Computed properties of NbNiSi (Imm2)

This crystal was modelled from NbNiSi (Pnma) by relaxing it anew from a structure of space group Imm2.

VASP relaxed the cell in r2SCAN, with PBE PAW potentials (Si, Ni, Nb_sv), a 450 eV cutoff, Gaussian smearing of 0.1 eV. That geometry also served for RPA@r2SCAN (VASP). A copy was also relaxed with the machine-learned potential SevenNet-0 and BEEF-vdW (VASP).

Computing times, on virtual CPUs of a shared Intel Xeon server
Method | k-points | One run
r2SCAN (VASP) | 12×12×12 | not given
r2SCAN (GPAW) | 12×12×12 | 6.7 min on 8 CPUs
BEEF-vdW (VASP) | 12×12×12 | not given
RPA@r2SCAN (VASP) | n/a | not given
SevenNet-0 | n/a | under 1 s on 1 CPU
PBEsol+DMFT (w2dynamics) | 10×10×10 | not given
One run is the wall time to compute the 6-atom cell from scratch, at fixed geometry with those k-points, plus any analysis of its bands, orbitals and charges, which differs between methods. The RPA's time for a cell covers about twenty starts of its program, on the primitive cell and several k-meshes, which count as one run. DMFT's k-points and times are for primitive cells, which can have fewer atoms, and one run covers its bands and all the iterations of its loop.

The properties listed below are for a state with no moment on Ni. The RPA's numerical error is about 5 meV per atom in a crystal with a clear gap and 15 in one without, or at times three times that, so it doesn't resolve smaller differences. Its formation energies count from magnetic elements whose own energies can be 0.1 to 0.2 eV per atom off. BEEF-vdW is a GGA with nonlocal correlation for dispersion forces, fitted with surface chemistry in mind. The density of states is a broadened average over interpolated bands, and can be 20% or more from the value at the Fermi level itself.

The crystal is orthorhombic (Imm2). Its primitive cell in extended XYZ format, in Å:
6
Lattice="-1.8823 3.1585 3.3907 1.8823 -3.1585 3.3907 1.8823 3.1585 -3.3907" pbc="T T T"
Si 0 1.802 2.007
Si 1.882 1.357 -1.384
Ni 0 1.225 4.216
Ni 1.882 1.934 0.826
Nb 0 0 0.008
Nb 1.882 0 2.755

Formation energy (eV/atom): r2SCAN gives −0.685, RPA@r2SCAN gives −0.618, SevenNet-0 gives −0.660, BEEF-vdW gives −0.636
Volume per atom (Å³): r2SCAN gives 13.44, SevenNet-0 gives 13.75, BEEF-vdW gives 13.73
Bulk modulus (GPa): SevenNet-0 gives 172
Density of states at E_F (states/eV per atom): r2SCAN gives 0.46, BEEF-vdW gives 0.51

It has no band gap in r2SCAN, and the states at the Fermi level are mainly Nb d and Ni d. Dynamical mean-field theory (PBEsol+DMFT in w2dynamics; U = 3 eV and J = 0.48 eV on Nb d; U = 8.5 eV and J = 0.93 eV on Ni d) describes the paramagnet at 600 K. Such results depend on U and J. The paramagnet is a Fermi liquid. It has a mass enhancement of 1.2 and no large unscreened d moment.

At 0 K, SevenNet-0 finds no imaginary vibration in a supercell of 48 atoms. In r2SCAN another structure, of space group Pnma, lies 74 meV/atom lower. In RPA@r2SCAN (VASP), at the r2SCAN geometry, another structure, of space group Pnma, lies 72 meV/atom lower.